Relaxed structures: ScN

In ScN, a fraction x of the Sc atoms was replaced by Ga. Every composition used one cell of 8 atoms with 4 of these sites, and the atoms and the lattice relaxed.

Sc3GaN4 (Pm-3m), relaxed in PBEsol (Quantum ESPRESSO):
{"group": "Pm-3m", "cell": {"a": 4.423}, "sites": [["Ga", "1a", 0, 0, 0], ["N", "1b", 0.5, 0.5, 0.5], ["N", "3d", 0, 0, 0.5], ["Sc", "3c", 0, 0.5, 0.5]]}

ScGa3N4 (Pm-3m), relaxed in PBEsol (Quantum ESPRESSO):
{"group": "Pm-3m", "cell": {"a": 4.303}, "sites": [["Ga", "3d", 0, 0, 0.5], ["N", "1a", 0, 0, 0], ["N", "3c", 0, 0.5, 0.5], ["Sc", "1b", 0.5, 0.5, 0.5]]}
